Relaxed structures: Fe4Ni

Films of Fe4Ni with (001) faces were cut to different thicknesses. Each has the bulk's composition, and bare surfaces. The in-plane lattice was held at the bulk's, and all atoms relaxed.

The (001) surface of Fe4Ni (I4/mmm), 7.1 Å film, spin-polarized, relaxed in PBE (VASP):
5
Lattice="2.8663 0 0 0 2.8663 0 0 0 18.6831" pbc="T T F"
Fe 1.433 1.433 6.567
Fe 0 0 7.901
Ni 1.433 1.433 9.342
Fe 0 0 10.782
Fe 1.433 1.433 12.116

The (001) surface of Fe4Ni (I4/mmm), 14.2 Å film, spin-polarized, relaxed in PBE (VASP):
10
Lattice="2.8663 0 0 0 2.8663 0 0 0 25.7896" pbc="T T F"
Fe 1.433 1.433 6.572
Fe 0 0 7.881
Ni 1.433 1.433 9.36
Fe 0 0 10.754
Fe 1.433 1.433 12.189
Fe 0 0 13.601
Fe 1.433 1.433 15.036
Ni 0 0 16.43
Fe 1.433 1.433 17.909
Fe 0 0 19.217

The (001) surface of Fe4Ni (I4/mmm), 21.3 Å film, spin-polarized, relaxed in PBE (VASP):
15
Lattice="2.8663 0 0 0 2.8663 0 0 0 32.8961" pbc="T T F"
Fe 1.433 1.433 6.577
Fe 0 0 7.885
Ni 1.433 1.433 9.362
Fe 0 0 10.754
Fe 1.433 1.433 12.188
Fe 0 0 13.606
Fe 1.433 1.433 15.023
Ni 0 0 16.448
Fe 1.433 1.433 17.873
Fe 0 0 19.29
Fe 1.433 1.433 20.708
Fe 0 0 22.142
Ni 1.433 1.433 23.534
Fe 0 0 25.011
Fe 1.433 1.433 26.319
